Orthorhombic LaLu5IrSe2 from first principles

LaLu5IrSe2 was derived from La6IrTe2 (P-62m) by replacing 83.3% of the La by Lu in an ordered pattern, then replacing Te by Se.

We optimised the atoms and lattice with plane-wave r2SCAN in our DFT code, keeping the symmetry. We then ran the hybrid HSE06 (our DFT code) on the result. For comparison we relaxed it with PBEsol (our DFT code).

Computing times, on virtual CPUs of a shared AMD EPYC server
Method | k-points | One run
r2SCAN (our DFT code) | 4×4×8 | 1.7 min on 1 CPU
r2SCAN (VASP) | 4×4×8 | not given
PBEsol (our DFT code) | 4×4×8 | 71 s on 1 CPU
MS-PBEl (VASP) | 4×4×8 | not given
r2SCAN+SOC (our DFT code) | 4×4×8 | 1.7 min on 4 CPUs
HSE06 (our DFT code) | 4×4×8 | 2.1 min on 6 CPUs
One run is the wall time to compute the 9-atom cell from scratch, at fixed geometry with those k-points, plus any analysis of its bands, orbitals and charges, which differs between methods.

A machine-learned potential finds that this structure, once disturbed, distorts and gains at least 38 meV per atom. HSE06 tends to make a metal's bands too wide and its moments too large, so a GGA is often nearer to measurement. The density of states is a broadened average over interpolated bands, and can be 20% or more from the value at the Fermi level itself.

Property | Method and value
Formation energy (eV/atom) | r2SCAN gives −0.940, PBEsol gives −0.864
Volume per atom (Å³) | r2SCAN gives 24.10, PBEsol gives 23.12
Bulk modulus (GPa) | PBEsol gives 66
Density of states at E_F (states/eV per atom) | r2SCAN gives 0.70, HSE06 gives 0.56, PBEsol gives 0.72
Shear modulus (GPa) | PBEsol gives 33
Debye temperature from elasticity (K) | PBEsol gives 203

It has no band gap in r2SCAN. It has none in HSE06 either.

At 0 K, PBEsol finds no imaginary vibration at the zone centre, though the machine-learned potential PET-MAD-S 1.6 finds it unstable, with imaginary vibration at the zone centre (down to 56i cm⁻¹).

The crystal is orthorhombic (Amm2). Its primitive cell in POSCAR format:
LaLu5IrSe2
1.0
8.241 -0.3209 0
-4.3984 6.9764 0
0 0 3.8674
Se Lu La Ir
2 5 1 1
Direct
0.3224 0.6884 0.5
0.6884 0.3224 0.5
0.407 0.0073 0
0.6053 0.6053 0
0.0073 0.407 0
0.7509 0.9991 0.5
0.9991 0.7509 0.5
0.259 0.259 0.5
0.9606 0.9606 0